Hf4ZrAl3 (P-6m2)

This crystal was built from HfZr (P-6m2) by replacing 75% of the Zr by Al in an ordered pattern.

PBEsol: plane-wave DFT (VASP), gave the structure
SevenNet-0: machine-learned potential, relaxed for itself

Computing times, on virtual CPUs of a shared server
Method | k-points | Work | Runs | Total CPU time
PBEsol (VASP) | 7×7×7 | 5 cells of 8 atoms, relaxed | 29 | 60 min
SevenNet-0 | n/a | 5 cells of 8 atoms, relaxed, some with phonons and elastic constants | 74 | 0.4 min
This crystal was computed as one of a series. A total includes any relaxation, mostly from another method's geometry, and further runs for band edges, spin states, other properties or references, whose cells and meshes can differ.

The density of states is a broadened average over interpolated bands, and can be 20% or more from the value at the Fermi level itself.

The crystal is hexagonal (P-6m2). Its primitive cell in POSCAR format:
Hf4ZrAl3
1.0
0 0 4.8906
3.0322 -5.2518 0
3.0322 5.2518 0
Al Zr Hf
3 1 4
Direct
0 0.997 0.003
0 0.997 0.494
0 0.506 0.003
0 0.5 0.5
0.5 0.155 0.3275
0.5 0.1667 0.8333
0.5 0.6725 0.3275
0.5 0.6725 0.845

Property | Method and value
Formation energy (eV/atom) | PBEsol gives −0.218, SevenNet-0 gives −0.250
Volume per atom (Å³) | PBEsol gives 19.47, SevenNet-0 gives 20.19
Bulk modulus (GPa) | SevenNet-0 gives 110
Density of states within 0.4 eV of E_F (states/eV per atom) | PBEsol gives 0.77

It has no band gap in PBEsol, and the states at the Fermi level are mainly Hf d.

At 0 K, SevenNet-0 finds it unstable, with imaginary vibration in a supercell of 64 atoms (down to 32i cm⁻¹). Its PBEsol energy of mixing from HfZr and HfAl in the P-6m2 structure is −66 meV/atom.